Relaxed structures: Cu4Al

Biaxial strain was applied to Cu4Al in the (110) plane. Positive strain is tensile. The atoms and the rest of the lattice relaxed, so that the only stress is the imposed one.

Cu4Al (P213), relaxed in r2SCAN (VASP):
{"group": "P2_13", "cell": {"a": 6.25}, "sites": [["Al", "4a", 0.1899, 0.8101, 0.3101], ["Cu", "4a", 0.0582, 0.0582, 0.0582], ["Cu", "12b", 0.049, 0.8743, 0.7017]]}

Cu4Al (P213), relaxed in PBEsol (GPAW):
{"group": "P2_13", "cell": {"a": 6.248}, "sites": [["Al", "4a", 0.1901, 0.8099, 0.3099], ["Cu", "4a", 0.0588, 0.0588, 0.0588], ["Cu", "12b", 0.0492, 0.8746, 0.7028]]}

Cu4Al (P213), -2% biaxial strain in the (110) plane, relaxed in r2SCAN (VASP):
{"group": "P2_1", "cell": {"a": 6.246, "b": 6.125, "c": 6.254, "beta": 92.27}, "sites": [["Al", "2a", 0.0594, 0.6911, 0.6885], ["Al", "2a", 0.4386, 0.8113, 0.1919], ["Cu", "2a", 0.0472, 0.8745, 0.0482], ["Cu", "2a", 0.1242, 0.549, 0.2964], ["Cu", "2a", 0.1938, 0.9394, 0.4403], ["Cu", "2a", 0.1985, 0.2977, 0.6284], ["Cu", "2a", 0.2979, 0.2027, 0.1257], ["Cu", "2a", 0.31, 0.5568, 0.9417], ["Cu", "2a", 0.3713, 0.9515, 0.8008], ["Cu", "2a", 0.4525, 0.6259, 0.5483]]}

Cu4Al (P213), -2% biaxial strain in the (110) plane, relaxed in PBEsol (GPAW):
{"group": "P2_1", "cell": {"a": 6.248, "b": 6.123, "c": 6.254, "beta": 92.32}, "sites": [["Al", "2a", 0.0589, 0.6916, 0.6886], ["Al", "2a", 0.4386, 0.8113, 0.1919], ["Cu", "2a", 0.0466, 0.8748, 0.0483], ["Cu", "2a", 0.1252, 0.5492, 0.2959], ["Cu", "2a", 0.1937, 0.939, 0.44], ["Cu", "2a", 0.1984, 0.297, 0.6287], ["Cu", "2a", 0.2979, 0.203, 0.125], ["Cu", "2a", 0.3103, 0.557, 0.9411], ["Cu", "2a", 0.372, 0.951, 0.8], ["Cu", "2a", 0.4535, 0.626, 0.5485]]}

Cu4Al (P213), -1% biaxial strain in the (110) plane, relaxed in r2SCAN (VASP):
{"group": "P2_1", "cell": {"a": 6.247, "b": 6.187, "c": 6.249, "beta": 91.11}, "sites": [["Al", "2a", 0.0596, 0.6905, 0.6893], ["Al", "2a", 0.4393, 0.8109, 0.1909], ["Cu", "2a", 0.0478, 0.8747, 0.0486], ["Cu", "2a", 0.1241, 0.5492, 0.2972], ["Cu", "2a", 0.1927, 0.9404, 0.4411], ["Cu", "2a", 0.1999, 0.2975, 0.6271], ["Cu", "2a", 0.2982, 0.2024, 0.1252], ["Cu", "2a", 0.3091, 0.5578, 0.9417], ["Cu", "2a", 0.3741, 0.951, 0.7992], ["Cu", "2a", 0.4522, 0.6257, 0.5488]]}

Cu4Al (P213), -1% biaxial strain in the (110) plane, relaxed in PBEsol (GPAW):
{"group": "P2_1", "cell": {"a": 6.244, "b": 6.186, "c": 6.252, "beta": 91.14}, "sites": [["Al", "2a", 0.191, 0.1892, 0.4393], ["Al", "2a", 0.3107, 0.8092, 0.9407], ["Cu", "2a", 0.0481, 0.1241, 0.0476], ["Cu", "2a", 0.0588, 0.9421, 0.6905], ["Cu", "2a", 0.1248, 0.7971, 0.2983], ["Cu", "2a", 0.2018, 0.5496, 0.6253], ["Cu", "2a", 0.2965, 0.4505, 0.1246], ["Cu", "2a", 0.3721, 0.2033, 0.8005], ["Cu", "2a", 0.4405, 0.0599, 0.1923], ["Cu", "2a", 0.4513, 0.8749, 0.5471]]}

Cu4Al (P213), +1% biaxial strain in the (110) plane, relaxed in r2SCAN (VASP):
{"group": "P2_1", "cell": {"a": 6.253, "b": 6.312, "c": 6.253, "beta": 91.09}, "sites": [["Al", "2a", 0.0593, 0.1908, 0.189], ["Al", "2a", 0.4395, 0.3106, 0.6905], ["Cu", "2a", 0.0485, 0.3742, 0.5493], ["Cu", "2a", 0.1229, 0.0491, 0.7971], ["Cu", "2a", 0.1925, 0.4411, 0.9417], ["Cu", "2a", 0.2001, 0.7985, 0.1262], ["Cu", "2a", 0.2981, 0.7014, 0.624], ["Cu", "2a", 0.309, 0.0571, 0.4422], ["Cu", "2a", 0.3755, 0.4512, 0.299], ["Cu", "2a", 0.4513, 0.126, 0.0496]]}

Cu4Al (P213), +1% biaxial strain in the (110) plane, relaxed in PBEsol (GPAW):
{"group": "P2_1", "cell": {"a": 6.249, "b": 6.311, "c": 6.251, "beta": 91.11}, "sites": [["Al", "2a", 0.0592, 0.1911, 0.1893], ["Al", "2a", 0.4394, 0.3105, 0.6906], ["Cu", "2a", 0.0475, 0.3749, 0.5495], ["Cu", "2a", 0.1231, 0.0494, 0.7962], ["Cu", "2a", 0.1918, 0.4404, 0.941], ["Cu", "2a", 0.2001, 0.7973, 0.126], ["Cu", "2a", 0.2983, 0.7025, 0.6235], ["Cu", "2a", 0.3098, 0.0575, 0.4417], ["Cu", "2a", 0.3752, 0.4509, 0.2979], ["Cu", "2a", 0.4525, 0.1256, 0.0497]]}

Cu4Al (P213), +2% biaxial strain in the (110) plane, relaxed in r2SCAN (VASP):
{"group": "P2_1", "cell": {"a": 6.258, "b": 6.375, "c": 6.258, "beta": 92.17}, "sites": [["Al", "2a", 0.1884, 0.3082, 0.5583], ["Al", "2a", 0.309, 0.6888, 0.0611], ["Cu", "2a", 0.0504, 0.3745, 0.951], ["Cu", "2a", 0.0589, 0.5601, 0.3071], ["Cu", "2a", 0.1275, 0.7024, 0.699], ["Cu", "2a", 0.2038, 0.9505, 0.3782], ["Cu", "2a", 0.2994, 0.0488, 0.8751], ["Cu", "2a", 0.3787, 0.2981, 0.2027], ["Cu", "2a", 0.4425, 0.4439, 0.81], ["Cu", "2a", 0.4509, 0.6247, 0.4511]]}

Cu4Al (P213), +2% biaxial strain in the (110) plane, relaxed in PBEsol (GPAW):
{"group": "P2_1", "cell": {"a": 6.252, "b": 6.373, "c": 6.257, "beta": 92.19}, "sites": [["Al", "2a", 0.0583, 0.1922, 0.1887], ["Al", "2a", 0.4386, 0.311, 0.691], ["Cu", "2a", 0.0475, 0.3751, 0.5497], ["Cu", "2a", 0.1218, 0.0496, 0.7954], ["Cu", "2a", 0.1923, 0.4397, 0.9406], ["Cu", "2a", 0.1993, 0.7973, 0.127], ["Cu", "2a", 0.2976, 0.7021, 0.6215], ["Cu", "2a", 0.3106, 0.0561, 0.4421], ["Cu", "2a", 0.3748, 0.4511, 0.2985], ["Cu", "2a", 0.4522, 0.1258, 0.0503]]}

Cu4Al (P213), +2% biaxial strain in the (110) plane, other dimensions held, relaxed in r2SCAN (VASP):
{"group": "P2_1", "cell": {"a": 6.313, "b": 6.375, "c": 6.313, "beta": 91.13}, "sites": [["Al", "2a", 0.0592, 0.1909, 0.1891], ["Al", "2a", 0.4395, 0.3105, 0.6906], ["Cu", "2a", 0.049, 0.3751, 0.5492], ["Cu", "2a", 0.1228, 0.0497, 0.7974], ["Cu", "2a", 0.1927, 0.441, 0.9417], ["Cu", "2a", 0.1996, 0.7978, 0.1267], ["Cu", "2a", 0.2983, 0.7021, 0.6245], ["Cu", "2a", 0.309, 0.0569, 0.4423], ["Cu", "2a", 0.3757, 0.4508, 0.2993], ["Cu", "2a", 0.4507, 0.1252, 0.0498]]}

Cu4Al (P213), +2% biaxial strain in the (110) plane, other dimensions held, relaxed in PBEsol (GPAW):
{"group": "P2_1", "cell": {"a": 6.311, "b": 6.373, "c": 6.311, "beta": 91.13}, "sites": [["Al", "2a", 0.0591, 0.1912, 0.1894], ["Al", "2a", 0.4394, 0.3104, 0.6907], ["Cu", "2a", 0.0476, 0.3749, 0.5497], ["Cu", "2a", 0.123, 0.0496, 0.7964], ["Cu", "2a", 0.192, 0.4406, 0.9412], ["Cu", "2a", 0.1998, 0.7975, 0.1262], ["Cu", "2a", 0.2985, 0.7023, 0.6235], ["Cu", "2a", 0.3096, 0.0572, 0.4419], ["Cu", "2a", 0.3753, 0.4507, 0.2981], ["Cu", "2a", 0.4522, 0.1256, 0.05]]}
